Relaxed structures: Ta3NbO10

Shear strain was applied to Ta3NbO10 between [100] and [001]. The strain is the decrease of the right angle between them, in hundredths of a radian. Indices refer to the conventional cell of the ordered crystal (Pm). Only the atoms relaxed in the strained cells.

Ta3NbO10 (Pm), +1.5% shear strain between [100] and [001], relaxed in PBE (VASP):
{"group": "Pm", "cell": {"a": 3.927, "b": 3.863, "c": 13.095, "beta": 90.81}, "sites": [["Nb", "1b", 0.0519, 0.5, 0.355], ["O", "1a", 0.0016, 0, 0.6846], ["O", "1a", 0.0035, 0, 0.3149], ["O", "1a", 0.4876, 0, 0.1483], ["O", "1a", 0.4878, 0, 0.8512], ["O", "1a", 0.9906, 0, 0.0002], ["O", "1b", 0.0062, 0.5, 0.4994], ["O", "1b", 0.5095, 0.5, 0.6473], ["O", "1b", 0.5096, 0.5, 0.3519], ["O", "1b", 0.9953, 0.5, 0.1847], ["O", "1b", 0.9958, 0.5, 0.8147], ["Ta", "1a", 0.9628, 0, 0.1468], ["Ta", "1a", 0.9636, 0, 0.8548], ["Ta", "1b", 0.0343, 0.5, 0.6463]]}

Ta3NbO10 (Pm), +3% shear strain between [100] and [001], relaxed in PBE (VASP):
{"group": "Pm", "cell": {"a": 3.927, "b": 3.863, "c": 13.096, "beta": 91.67}, "sites": [["Nb", "1b", 0.0514, 0.5, 0.3551], ["O", "1a", 0.0008, 0, 0.6845], ["O", "1a", 0.0041, 0, 0.3149], ["O", "1a", 0.4871, 0, 0.8508], ["O", "1a", 0.4884, 0, 0.1481], ["O", "1a", 0.9906, 0, 0.0001], ["O", "1b", 0.0059, 0.5, 0.4995], ["O", "1b", 0.5091, 0.5, 0.3523], ["O", "1b", 0.5098, 0.5, 0.6476], ["O", "1b", 0.9953, 0.5, 0.1847], ["O", "1b", 0.9962, 0.5, 0.8148], ["Ta", "1a", 0.9624, 0, 0.8546], ["Ta", "1a", 0.9639, 0, 0.1467], ["Ta", "1b", 0.035, 0.5, 0.6464]]}

Ta3NbO10 (Pm), +4.5% shear strain between [100] and [001], relaxed in PBE (VASP):
{"group": "Pm", "cell": {"a": 3.928, "b": 3.863, "c": 13.098, "beta": 92.53}, "sites": [["Nb", "1b", 0.0509, 0.5, 0.3553], ["O", "1a", 0.0047, 0, 0.3149], ["O", "1a", 0.4865, 0, 0.8503], ["O", "1a", 0.4891, 0, 0.1479], ["O", "1a", 0.9905, 0, 0], ["O", "1a", 0.9999, 0, 0.6843], ["O", "1b", 0.0057, 0.5, 0.4995], ["O", "1b", 0.5085, 0.5, 0.3528], ["O", "1b", 0.5101, 0.5, 0.6481], ["O", "1b", 0.9953, 0.5, 0.1847], ["O", "1b", 0.9968, 0.5, 0.8149], ["Ta", "1a", 0.9613, 0, 0.8544], ["Ta", "1a", 0.9649, 0, 0.1465], ["Ta", "1b", 0.0358, 0.5, 0.6465]]}
